NbMoSeTe3 (P-6m2)

NbMoSeTe3 was derived from WMoSeTe3 (P-6m2) by replacing W by Nb.

Method
The geometry is from r2SCAN+rVV10 (VASP, 450 eV cutoff) under symmetry constraints. Values from rev-vdW-DF2 (VASP) follow a separate relaxation.

Computing times, on virtual CPUs of a shared Intel Xeon server
Method | k-points | One run
r2SCAN+rVV10 (VASP) | 10×10×1 | 5.6 min on 2 CPUs
rev-vdW-DF2 (VASP) | 10×10×1 | 87 s on 12 CPUs
TASK (VASP) | 10×10×1 | 5.7 min on 1 CPU
revTPSS (VASP) | 10×10×1 | 83 min on 1 CPU
One run is the wall time to compute the 12-atom cell from scratch, at fixed geometry with those k-points, plus any analysis of its bands, orbitals and charges, which differs between methods.

The density of states is a broadened average over interpolated bands, and can be 20% or more from the value at the Fermi level itself.

Properties
Formation energy (eV/atom): r2SCAN+rVV10 gives −0.520, rev-vdW-DF2 gives −0.449
Volume per atom (Å³): r2SCAN+rVV10 gives 25.13, rev-vdW-DF2 gives 24.58
Density of states within 0.4 eV of E_F (states/eV per atom): r2SCAN+rVV10 gives 0.52, rev-vdW-DF2 gives 0.54

It has no band gap in r2SCAN+rVV10.

Structure
{"space_group": "P-6m2 (No. 187)", "abc_angstrom": [3.559, 3.559, 27.481], "angles": [90, 90, 120], "sites": [["Se", "2g", 0, 0, 0.0593], ["Mo", "2g", 0, 0, 0.2424], ["Te", "2i", 0.6667, 0.3333, 0.1773], ["Te", "2i", 0.6667, 0.3333, 0.3075], ["Te", "2g", 0, 0, 0.4319], ["Nb", "1e", 0.6667, 0.3333, 0], ["Nb", "1f", 0.6667, 0.3333, 0.5]]}